Crystal record: Ag5InBiO6 (P312)

Ag5InBiO6 was derived from Ag5InAsO6 (P312; itself made from Ag5Pb2O6 by substitution) by replacing As by Bi.

Method
VASP relaxed the cell in PBEsol, with PBE PAW potentials (O, Ag, In_d, Bi_d), a 520 eV cutoff, Gaussian smearing of 0.1 eV. A copy was also relaxed with the machine-learned potential MACE-MPA-0.

Computing times, on virtual CPUs of a shared server
Method | k-points | One run
PBEsol (VASP) | 6×6×5 | 2.7 min on 4 CPUs
LAK (VASP) | 6×6×5 | 4.4 min on 8 CPUs
MACE-MPA-0 | n/a | under 1 s on 1 CPU
One run is the wall time to compute the 13-atom cell from scratch, at fixed geometry with those k-points, plus any analysis of its bands, orbitals and charges, which differs between methods.

The density of states is a broadened average over interpolated bands, and can be 20% or more from the value at the Fermi level itself.

Structure
Trigonal, P312 (No. 149), with a = 5.855 Å, c = 6.376 Å
O 6l (0.0410, 0.3283, 0.308)
Bi 1d (1/3, 2/3, 1/2)
Ag 2i (2/3, 1/3, 0.223), 3j (0.1651, 0.3302, 0)
In 1b (0, 0, 1/2)

Properties
Method | Formation energy (eV/atom) | Volume per atom (Å³) | Bulk modulus (GPa) | Density of states within 0.4 eV of E_F (states/eV per atom)
PBEsol | −0.664 | 14.56 | n/a | 0.17
MACE-MPA-0 | −0.748 | 15.44 | 79 | n/a

It has no band gap in PBEsol.

Stability
At 0 K, MACE-MPA-0 finds no imaginary vibration at the zone centre.